Relaxed structures: NiMoP2

In NiMoP2, every Mo atom was replaced by V, Nb or Ta. Each began in the structure of NiMoP2, and the atoms and the lattice relaxed within its symmetry.

NiMoP2 (P63/mmc), relaxed in r2SCAN (our DFT code):
{"group": "P6_3/mmc", "cell": {"a": 3.334, "c": 11.121}, "sites": [["Mo", "2b", 0, 0, 0.25], ["Ni", "2a", 0, 0, 0], ["P", "4f", "1/3", "2/3", 0.1122]]}

NiMoP2 (P63/mmc), relaxed in LDA (VASP):
{"group": "P6_3/mmc", "cell": {"a": 3.298, "c": 10.984}, "sites": [["Mo", "2b", 0, 0, 0.25], ["Ni", "2a", 0, 0, 0], ["P", "4f", "1/3", "2/3", 0.1108]]}

NiMoP2 (P63/mmc), relaxed in vdW-DF2 (VASP):
{"group": "P6_3/mmc", "cell": {"a": 3.444, "c": 11.529}, "sites": [["Mo", "2b", 0, 0, 0.25], ["Ni", "2a", 0, 0, 0], ["P", "4f", "1/3", "2/3", 0.1155]]}

NiMoP2 (P63/mmc), relaxed in r2SCAN+rVV10 (our DFT code):
{"group": "P6_3/mmc", "cell": {"a": 3.325, "c": 11.102}, "sites": [["Mo", "2b", 0, 0, 0.25], ["Ni", "2a", 0, 0, 0], ["P", "4f", "1/3", "2/3", 0.1119]]}

NiMoP2 (P63/mmc), relaxed in HISS (our DFT code):
{"group": "P6_3/mmc", "cell": {"a": 3.274, "c": 11.151}, "sites": [["Mo", "2b", 0, 0, 0.25], ["Ni", "2a", 0, 0, 0], ["P", "4f", "1/3", "2/3", 0.1129]]}

NiMoP2 (P63/mmc), relaxed in HSE06 (our DFT code):
{"group": "P6_3/mmc", "cell": {"a": 3.292, "c": 11.185}, "sites": [["Mo", "2b", 0, 0, 0.25], ["Ni", "2a", 0, 0, 0], ["P", "4f", "1/3", "2/3", 0.1128]]}

NiMoP2 (P63/mmc), relaxed in optB88-vdW (SIESTA):
{"group": "P6_3/mmc", "cell": {"a": 3.37, "c": 11.282}, "sites": [["Mo", "2b", 0, 0, 0.25], ["Ni", "2a", 0, 0, 0], ["P", "4f", "1/3", "2/3", 0.1132]]}

NiVP2 (P63/mmc), relaxed in PBEsol (our DFT code):
{"group": "P6_3/mmc", "cell": {"a": 3.262, "c": 10.894}, "sites": [["Ni", "2a", 0, 0, 0], ["P", "4f", "1/3", "2/3", 0.1159], ["V", "2b", 0, 0, 0.25]]}

NiVP2 (P63/mmc), relaxed in LDA (VASP):
{"group": "P6_3/mmc", "cell": {"a": 3.245, "c": 10.827}, "sites": [["Ni", "2a", 0, 0, 0], ["P", "4f", "1/3", "2/3", 0.1156], ["V", "2b", 0, 0, 0.25]]}

NiVP2 (P63/mmc), relaxed in vdW-DF2 (VASP):
{"group": "P6_3/mmc", "cell": {"a": 3.399, "c": 11.331}, "sites": [["Ni", "2a", 0, 0, 0], ["P", "4f", "1/3", "2/3", 0.1195], ["V", "2b", 0, 0, 0.25]]}

NiVP2 (P63/mmc), relaxed in r2SCAN+rVV10 (our DFT code):
{"group": "P6_3/mmc", "cell": {"a": 3.276, "c": 10.957}, "sites": [["Ni", "2a", 0, 0, 0], ["P", "4f", "1/3", "2/3", 0.1163], ["V", "2b", 0, 0, 0.25]]}

NiVP2 (P63/mmc), relaxed in HISS (our DFT code):
{"group": "P6_3/mmc", "cell": {"a": 3.215, "c": 11.005}, "sites": [["Ni", "2a", 0, 0, 0], ["P", "4f", "1/3", "2/3", 0.1175], ["V", "2b", 0, 0, 0.25]]}

NiVP2 (P63/mmc), relaxed in HSE06 (our DFT code):
{"group": "P6_3/mmc", "cell": {"a": 3.239, "c": 11.028}, "sites": [["Ni", "2a", 0, 0, 0], ["P", "4f", "1/3", "2/3", 0.1171], ["V", "2b", 0, 0, 0.25]]}

NiNbP2 (P63/mmc), relaxed in vdW-DF2 (VASP):
{"group": "P6_3/mmc", "cell": {"a": 3.482, "c": 11.759}, "sites": [["Nb", "2b", 0, 0, 0.25], ["Ni", "2a", 0, 0, 0], ["P", "4f", "1/3", "2/3", 0.1108]]}

NiNbP2 (P63/mmc), relaxed in HISS (our DFT code):
{"group": "P6_3/mmc", "cell": {"a": 3.333, "c": 11.33}, "sites": [["Nb", "2b", 0, 0, 0.25], ["Ni", "2a", 0, 0, 0], ["P", "4f", "1/3", "2/3", 0.1068]]}

NiTaP2 (P63/mmc), relaxed in PBEsol (our DFT code):
{"group": "P6_3/mmc", "cell": {"a": 3.347, "c": 11.286}, "sites": [["Ni", "2a", 0, 0, 0], ["P", "4f", "1/3", "2/3", 0.1065], ["Ta", "2b", 0, 0, 0.25]]}

NiTaP2 (P63/mmc), relaxed in LDA (VASP):
{"group": "P6_3/mmc", "cell": {"a": 3.332, "c": 11.227}, "sites": [["Ni", "2a", 0, 0, 0], ["P", "4f", "1/3", "2/3", 0.1061], ["Ta", "2b", 0, 0, 0.25]]}

NiTaP2 (P63/mmc), relaxed in vdW-DF2 (VASP):
{"group": "P6_3/mmc", "cell": {"a": 3.48, "c": 11.765}, "sites": [["Ni", "2a", 0, 0, 0], ["P", "4f", "1/3", "2/3", 0.1117], ["Ta", "2b", 0, 0, 0.25]]}

NiTaP2 (P63/mmc), relaxed in r2SCAN+rVV10 (our DFT code):
{"group": "P6_3/mmc", "cell": {"a": 3.359, "c": 11.341}, "sites": [["Ni", "2a", 0, 0, 0], ["P", "4f", "1/3", "2/3", 0.1073], ["Ta", "2b", 0, 0, 0.25]]}

NiTaP2 (P63/mmc), relaxed in HISS (our DFT code):
{"group": "P6_3/mmc", "cell": {"a": 3.333, "c": 11.331}, "sites": [["Ni", "2a", 0, 0, 0], ["P", "4f", "1/3", "2/3", 0.1071], ["Ta", "2b", 0, 0, 0.25]]}

NiTaP2 (P63/mmc), relaxed in HSE06 (our DFT code):
{"group": "P6_3/mmc", "cell": {"a": 3.348, "c": 11.37}, "sites": [["Ni", "2a", 0, 0, 0], ["P", "4f", "1/3", "2/3", 0.1073], ["Ta", "2b", 0, 0, 0.25]]}

NiTaP2 (P63/mmc), relaxed in optB88-vdW (SIESTA):
{"group": "P6_3/mmc", "cell": {"a": 3.401, "c": 11.512}, "sites": [["Ni", "2a", 0, 0, 0], ["P", "4f", "1/3", "2/3", 0.1093], ["Ta", "2b", 0, 0, 0.25]]}

NiNbP2 (P63/mmc), held on the lattice of NiMoP2, relaxed in r2SCAN (our DFT code):
{"group": "P6_3/mmc", "cell": {"a": 3.334, "c": 11.122}, "sites": [["Nb", "2b", 0, 0, 0.25], ["Ni", "2a", 0, 0, 0], ["P", "4f", "1/3", "2/3", 0.1056]]}

NiNbP2 (P63/mmc), held on the lattice of NiMoP2, relaxed in PBEsol (our DFT code):
{"group": "P6_3/mmc", "cell": {"a": 3.313, "c": 11.042}, "sites": [["Nb", "2b", 0, 0, 0.25], ["Ni", "2a", 0, 0, 0], ["P", "4f", "1/3", "2/3", 0.1052]]}

NiNbP2 (P63/mmc), held on the lattice of NiMoP2, relaxed in LDA (VASP):
{"group": "P6_3/mmc", "cell": {"a": 3.298, "c": 10.984}, "sites": [["Nb", "2b", 0, 0, 0.25], ["Ni", "2a", 0, 0, 0], ["P", "4f", "1/3", "2/3", 0.1043]]}

NiNbP2 (P63/mmc), held on the lattice of NiMoP2, relaxed in vdW-DF2 (VASP):
{"group": "P6_3/mmc", "cell": {"a": 3.444, "c": 11.529}, "sites": [["Nb", "2b", 0, 0, 0.25], ["Ni", "2a", 0, 0, 0], ["P", "4f", "1/3", "2/3", 0.1094]]}

NiNbP2 (P63/mmc), held on the lattice of NiMoP2, relaxed in r2SCAN+rVV10 (our DFT code):
{"group": "P6_3/mmc", "cell": {"a": 3.325, "c": 11.102}, "sites": [["Nb", "2b", 0, 0, 0.25], ["Ni", "2a", 0, 0, 0], ["P", "4f", "1/3", "2/3", 0.1054]]}

NiNbP2 (P63/mmc), held on the lattice of NiMoP2, relaxed in HISS (our DFT code):
{"group": "P6_3/mmc", "cell": {"a": 3.274, "c": 11.149}, "sites": [["Nb", "2b", 0, 0, 0.25], ["Ni", "2a", 0, 0, 0], ["P", "4f", "1/3", "2/3", 0.1058]]}

NiNbP2 (P63/mmc), held on the lattice of NiMoP2, relaxed in HSE06 (our DFT code):
{"group": "P6_3/mmc", "cell": {"a": 3.292, "c": 11.184}, "sites": [["Nb", "2b", 0, 0, 0.25], ["Ni", "2a", 0, 0, 0], ["P", "4f", "1/3", "2/3", 0.1062]]}
